Relaxed structures: AgInO2

Biaxial strain was applied to AgInO2 in the (11-20) plane. Positive strain is tensile. The atoms and the rest of the lattice relaxed, so that the only stress is the imposed one.

AgInO2 (R-3m), relaxed in optB88-vdW (VASP):
{"group": "R-3m", "cell": {"a": 3.317, "c": 19.068}, "sites": [["Ag", "3a", 0, 0, 0], ["In", "3b", 0, 0, 0.5], ["O", "6c", 0, 0, 0.1097]]}

AgInO2 (R-3m), relaxed in r2SCAN-L (VASP):
{"group": "R-3m", "cell": {"a": 3.306, "c": 19.022}, "sites": [["Ag", "3a", 0, 0, 0], ["In", "3b", 0, 0, 0.5], ["O", "6c", 0, 0, 0.1101]]}

AgInO2 (R-3m), relaxed in PBEsol+D3(BJ) (SIESTA):
{"group": "R-3m", "cell": {"a": 3.269, "c": 18.909}, "sites": [["Ag", "3a", 0, 0, 0], ["In", "3b", 0, 0, 0.5], ["O", "6c", 0, 0, 0.1092]]}

AgInO2 (R-3m), -1.6% biaxial strain in the (11-20) plane, relaxed in PBEsol (Quantum ESPRESSO):
{"group": "C2/m", "cell": {"a": 5.596, "b": 3.337, "c": 6.448, "beta": 106.82}, "sites": [["Ag", "2a", 0, 0, 0], ["In", "2d", 0, 0.5, 0.5], ["O", "4i", 0.1076, 0, 0.3297]]}

AgInO2 (R-3m), -1.6% biaxial strain in the (11-20) plane, relaxed in r2SCAN (VASP):
{"group": "C2/m", "cell": {"a": 5.608, "b": 3.341, "c": 6.493, "beta": 106.73}, "sites": [["Ag", "2a", 0, 0, 0], ["In", "2d", 0, 0.5, 0.5], ["O", "4i", 0.1081, 0, 0.3304]]}

AgInO2 (R-3m), -1.6% biaxial strain in the (11-20) plane, relaxed in r2SCAN-L (VASP):
{"group": "C2/m", "cell": {"a": 5.635, "b": 3.357, "c": 6.516, "beta": 106.75}, "sites": [["Ag", "2a", 0, 0, 0], ["In", "2d", 0, 0.5, 0.5], ["O", "4i", 0.1084, 0, 0.3313]]}

AgInO2 (R-3m), -1.6% biaxial strain in the (11-20) plane, relaxed in PBEsol+D3(BJ) (SIESTA):
{"group": "C2/m", "cell": {"a": 5.572, "b": 3.325, "c": 6.474, "beta": 106.67}, "sites": [["Ag", "2a", 0, 0, 0], ["In", "2d", 0, 0.5, 0.5], ["O", "4i", 0.1066, 0, 0.3287]]}

AgInO2 (R-3m), -0.8% biaxial strain in the (11-20) plane, relaxed in PBEsol (Quantum ESPRESSO):
{"group": "C2/m", "cell": {"a": 5.641, "b": 3.309, "c": 6.5, "beta": 106.82}, "sites": [["Ag", "2a", 0, 0, 0], ["In", "2d", 0, 0.5, 0.5], ["O", "4i", 0.1086, 0, 0.329]]}

AgInO2 (R-3m), -0.8% biaxial strain in the (11-20) plane, relaxed in r2SCAN (VASP):
{"group": "C2/m", "cell": {"a": 5.654, "b": 3.315, "c": 6.546, "beta": 106.73}, "sites": [["Ag", "2a", 0, 0, 0], ["In", "2d", 0, 0.5, 0.5], ["O", "4i", 0.109, 0, 0.3299]]}

AgInO2 (R-3m), -0.8% biaxial strain in the (11-20) plane, relaxed in r2SCAN-L (VASP):
{"group": "C2/m", "cell": {"a": 5.681, "b": 3.331, "c": 6.569, "beta": 106.75}, "sites": [["Ag", "2a", 0, 0, 0], ["In", "2d", 0, 0.5, 0.5], ["O", "4i", 0.1093, 0, 0.3308]]}

AgInO2 (R-3m), -0.8% biaxial strain in the (11-20) plane, relaxed in PBEsol+D3(BJ) (SIESTA):
{"group": "C2/m", "cell": {"a": 5.617, "b": 3.296, "c": 6.527, "beta": 106.67}, "sites": [["Ag", "2a", 0, 0, 0], ["In", "2d", 0, 0.5, 0.5], ["O", "4i", 0.1079, 0, 0.328]]}

AgInO2 (R-3m), +0.8% biaxial strain in the (11-20) plane, relaxed in PBEsol (Quantum ESPRESSO):
{"group": "C2/m", "cell": {"a": 5.732, "b": 3.259, "c": 6.605, "beta": 106.82}, "sites": [["Ag", "2a", 0, 0, 0], ["In", "2d", 0, 0.5, 0.5], ["O", "4i", 0.1103, 0, 0.328]]}

AgInO2 (R-3m), +0.8% biaxial strain in the (11-20) plane, relaxed in r2SCAN (VASP):
{"group": "C2/m", "cell": {"a": 5.745, "b": 3.267, "c": 6.652, "beta": 106.73}, "sites": [["Ag", "2a", 0, 0, 0], ["In", "2d", 0, 0.5, 0.5], ["O", "4i", 0.1105, 0, 0.3291]]}

AgInO2 (R-3m), +0.8% biaxial strain in the (11-20) plane, relaxed in r2SCAN-L (VASP):
{"group": "C2/m", "cell": {"a": 5.773, "b": 3.283, "c": 6.675, "beta": 106.75}, "sites": [["Ag", "2a", 0, 0, 0], ["In", "2d", 0, 0.5, 0.5], ["O", "4i", 0.1108, 0, 0.3301]]}

AgInO2 (R-3m), +0.8% biaxial strain in the (11-20) plane, relaxed in PBEsol+D3(BJ) (SIESTA):
{"group": "C2/m", "cell": {"a": 5.708, "b": 3.244, "c": 6.632, "beta": 106.67}, "sites": [["Ag", "2a", 0, 0, 0], ["In", "2d", 0, 0.5, 0.5], ["O", "4i", 0.1102, 0, 0.327]]}

AgInO2 (R-3m), +1.6% biaxial strain in the (11-20) plane, relaxed in PBEsol (Quantum ESPRESSO):
{"group": "C2/m", "cell": {"a": 5.778, "b": 3.236, "c": 6.657, "beta": 106.82}, "sites": [["Ag", "2a", 0, 0, 0], ["In", "2d", 0, 0.5, 0.5], ["O", "4i", 0.1109, 0, 0.3277]]}

AgInO2 (R-3m), +1.6% biaxial strain in the (11-20) plane, relaxed in optB88-vdW (VASP):
{"group": "C2/m", "cell": {"a": 5.836, "b": 3.272, "c": 6.744, "beta": 106.77}, "sites": [["Ag", "2a", 0, 0, 0], ["In", "2d", 0, 0.5, 0.5], ["O", "4i", 0.1109, 0, 0.3285]]}

AgInO2 (R-3m), +1.6% biaxial strain in the (11-20) plane, relaxed in r2SCAN (VASP):
{"group": "C2/m", "cell": {"a": 5.79, "b": 3.246, "c": 6.704, "beta": 106.73}, "sites": [["Ag", "2a", 0, 0, 0], ["In", "2d", 0, 0.5, 0.5], ["O", "4i", 0.111, 0, 0.3289]]}

AgInO2 (R-3m), +1.6% biaxial strain in the (11-20) plane, relaxed in r2SCAN-L (VASP):
{"group": "C2/m", "cell": {"a": 5.818, "b": 3.262, "c": 6.728, "beta": 106.75}, "sites": [["Ag", "2a", 0, 0, 0], ["In", "2d", 0, 0.5, 0.5], ["O", "4i", 0.1113, 0, 0.3298]]}

AgInO2 (R-3m), +1.6% biaxial strain in the (11-20) plane, relaxed in PBEsol+D3(BJ) (SIESTA):
{"group": "C2/m", "cell": {"a": 5.753, "b": 3.222, "c": 6.685, "beta": 106.67}, "sites": [["Ag", "2a", 0, 0, 0], ["In", "2d", 0, 0.5, 0.5], ["O", "4i", 0.1112, 0, 0.3266]]}

AgInO2 (R-3m), +1.6% biaxial strain in the (11-20) plane, other dimensions held, relaxed in PBEsol (Quantum ESPRESSO):
{"group": "C2/m", "cell": {"a": 5.778, "b": 3.283, "c": 6.657, "beta": 106.82}, "sites": [["Ag", "2a", 0, 0, 0], ["In", "2d", 0, 0.5, 0.5], ["O", "4i", 0.1103, 0, 0.3286]]}

AgInO2 (R-3m), +1.6% biaxial strain in the (11-20) plane, other dimensions held, relaxed in r2SCAN (VASP):
{"group": "C2/m", "cell": {"a": 5.79, "b": 3.29, "c": 6.704, "beta": 106.73}, "sites": [["Ag", "2a", 0, 0, 0], ["In", "2d", 0, 0.5, 0.5], ["O", "4i", 0.1106, 0, 0.3298]]}

AgInO2 (R-3m), +1.6% biaxial strain in the (11-20) plane, other dimensions held, relaxed in r2SCAN-L (VASP):
{"group": "C2/m", "cell": {"a": 5.818, "b": 3.306, "c": 6.728, "beta": 106.75}, "sites": [["Ag", "2a", 0, 0, 0], ["In", "2d", 0, 0.5, 0.5], ["O", "4i", 0.1109, 0, 0.3307]]}

AgInO2 (R-3m), +1.6% biaxial strain in the (11-20) plane, other dimensions held, relaxed in PBEsol+D3(BJ) (SIESTA):
{"group": "C2/m", "cell": {"a": 5.753, "b": 3.269, "c": 6.685, "beta": 106.67}, "sites": [["Ag", "2a", 0, 0, 0], ["In", "2d", 0, 0.5, 0.5], ["O", "4i", 0.1104, 0, 0.3275]]}
